Computed properties of MgNiO2 (I41/amd)

The starting structure is a calculated one from the Alexandria database (agm002169926).

How was it computed?
HSE06: hybrid DFT (our DFT code), gave the structure
r2SCAN: meta-GGA DFT (our DFT code), relaxed for itself
AM05+SOC: plane-wave DFT (VASP), at the HSE06 geometry

Computing times, on virtual CPUs of a shared AMD EPYC server
Method | k-points | One run
HSE06 (our DFT code) | 4×4×4 | 75 s on 1 CPU
r2SCAN (our DFT code) | 11×11×11 | 91 s on 1 CPU
AM05+SOC (VASP) | 11×11×11 | not given
OFR2 (VASP) | 11×11×11 | not given
r2SCAN (our DFT code, second run) | 11×11×11 | 61 s on 1 CPU
PBEsol+DMFT (w2dynamics) | 14×14×14 | not given
One run is the wall time to compute the 8-atom cell from scratch, at fixed geometry with those k-points, plus any analysis of its bands, orbitals and charges, which differs between methods. Semilocal runs correct the energies, forces and stresses of HSE06 (our DFT code) for a coarse k-mesh, and a single run's time leaves them out. DMFT's k-points and times are for primitive cells, which can have fewer atoms, and one run covers its bands and all the iterations of its loop.

The HSE06 k-mesh is coarse, which can put its gap about 0.05 eV off. The density of states is a broadened average over interpolated bands, and can be 20% or more from the value at the Fermi level itself. Bulk MgNiO2 was computed with parallel spins. At its relaxed geometry under PBEsol, the lower of two antiparallel starts ends about 245 meV per magnetic atom lower, so the moment, gap and stability given are not the ground state's. That test may not hold for HSE06, which finds much larger moments.

What does the calculation predict?
Property | HSE06 | r2SCAN | AM05+SOC
Band gap (eV) | 3.50 | 1.19 | 0.00
Formation energy (eV/atom) | −2.139 | −2.051 | n/a
Spin moment per atom (μB) | 0.50 | 0.50 | 0.36
Volume per atom (Å³) | 9.20 | 9.20 | n/a
Density of states at E_F (states/eV per atom) | n/a | n/a | 0.42

Dynamical mean-field theory (PBEsol+DMFT in w2dynamics; U = 8.9 eV and J = 0.93 eV on Ni d; a static U of 8 eV on O p) describes the paramagnet at 600 K. Such results depend on U and J, and a gap is typically 0.6 eV off. The paramagnet is an insulator, whose gap is set by a wide band with few states. It has a gap of about 4.8 eV and unscreened d moments of up to 1.9 μB.

What is known of its stability?
At 0 K, HSE06 finds no imaginary vibration at the zone centre.

Where are the atoms?
The crystal is tetragonal (I41/amd). Its primitive cell in POSCAR format:
MgNiO2
1.0
2.0972 -2.0972 4.1835
-2.0972 2.0972 4.1835
-2.0972 -2.0972 -4.1835
O Mg Ni
4 2 2
Direct
0.7495 0.7495 0
0.0005 0.5005 0.5
0.4995 0.9995 0.5
0.2505 0.2505 0
0.25 0.75 0.5
0.5 0.5 0
0 0 0
0.75 0.25 0.5